Crystal record: Nd2Cr2RuGe5 (Ibam)

The starting structure is that of Er2Ru3Ge5 (Ibam), with Er replaced by Nd, and the Ru on one of its sites replaced by Cr.

Method
VASP relaxed the atoms and the lattice in PBE, with PBE PAW potentials (Cr_pv, Ge_d, Ru_pv, Nd_3), a 520 eV cutoff, Gaussian smearing of 0.1 eV and 5×5×5 k-points along the computed cell's own vectors. The spins are collinear and spin–orbit coupling is left out, so no moment has an orbital part. An atom's moment is the part within a sphere round it, so the atoms' moments needn't add up to the cell's. In a test, such moments on V to Ni lay typically 0.2 to 0.4 μB from measured ordered moments. In a test, a search of spin orders like the one below ended with antiparallel spins for three in four known antiferromagnets, and with parallel ones for seven in eight ferromagnets.

Computing times, on virtual CPUs of a shared server
Method | k-points | Work | Runs | Total CPU time
PBE (VASP) | 5×5×5 | 1 cell of 20 atoms, relaxed | 5 | 7.7 h
A total includes any relaxation, mostly from another method's geometry, and further runs for band edges, spin states, other properties or references, whose cells and meshes can differ.

The 4f electrons of Nd are frozen in the core, as in Nd³⁺, so no computed moment includes theirs. By Hund's rules the free ion has 3.27 μB, from spin and orbit together, and a crystal's field can lower that. The PBE formation energy is against the pure elements, each relaxed by the same method, and has no fitted corrections. In a test on known compounds, such values lay typically 0.05 eV per atom from measured enthalpies, and over 0.18 in one case of ten. It doesn't show whether the crystal is stable against other compounds.

Structure
The crystal is orthorhombic, Ibam (No. 72), with a = 9.961 Å, b = 12.580 Å, c = 5.929 Å. These and the sites are of the conventional cell, and the computed one has 20 atoms.

Element | Site | Position | Spin moment in PBE, without the 4f electrons of Nd (μB)
Cr | 8j | 0.4137, 0.1437, 0 | 2.21
Ge | 4b | 0, 1/2, 1/4 | −0.09
Ge | 8g | 0, 0.2109, 1/4 | −0.06
Ge | 8j | 0.1736, 0.0903, 0 | −0.04
Ru | 4a | 0, 0, 1/4 | −0.05
Nd | 8j | 0.2390, 0.3642, 0 | −0.04

Results
Property | Method and value
Net spin moment of the 20-atom cell, without the 4f electrons of Nd | PBE gives 8.25 μB
Formation energy | PBE gives −0.408 eV/atom
Volume | PBE gives 18.57 Å³ per atom

In PBE the state given has parallel spins, and no gap or one of under 0.1 eV. Its spins started with sizes of 3 μB on Cr. The crystal was first relaxed from a start with parallel spins, and two other patterns of signs were then tried at that geometry. The first state is the one given. The nearest other had antiparallel spins that cancel, and lay 15 meV per atom of Cr above it. An order that wasn't tried may lie lower. The relaxation kept the symmetry of the atoms and their starting spins. Any distortions of under 0.02 Å were then averaged out.